Crystal record: GaBiTe4 (P2/m)

GaBiTe4 was modelled from GaVTe4 (P2/m; itself made from SiTe2 by substitution) by replacing V by Bi.

Method
The geometry is from PBE+D3(BJ) (420 eV cutoff) under symmetry constraints. Single-point runs followed with r2SCAN+D3(BJ).

Computing times, on virtual CPUs of a shared Intel Xeon (Granite Rapids) server
Method | k-points | One run
PBE+D3(BJ) | 5×9×2 | 3.6 min on 1 CPU
r2SCAN+D3(BJ) | 5×9×2 | 1.7 min on 2 CPUs
HSE06 | 3×5×1 | 5.1 min on 2 CPUs
One run is the wall time to compute the 12-atom cell from scratch, at fixed geometry with those k-points, plus any analysis of its bands, orbitals and charges, which differs between methods.

A machine-learned potential finds that this structure, once disturbed, distorts and gains at least 46 meV per atom. The density of states is a broadened average over interpolated bands, and can be 20% or more from the value at the Fermi level itself.

Structure
Monoclinic, P2/m (No. 10), with a = 6.997 Å, b = 3.300 Å, c = 7.790 Å, β = 98.0°
Bi 1b (0, 1/2, 0)
Ga 1c (0, 0, 1/2)
Te 2n (0.267, 1/2, 0.354), 2m (0.702, 0, 0.196)

Properties
Property | Method and value
Formation energy (eV/atom) | PBE+D3(BJ) gives −0.018
Volume per atom (Å³) | PBE+D3(BJ) gives 29.68
Density of states within 0.4 eV of E_F (states/eV per atom) | PBE+D3(BJ) gives 0.46, r2SCAN+D3(BJ) gives 0.41

It has no band gap in PBE+D3(BJ), and the states at the Fermi level are mainly Te p.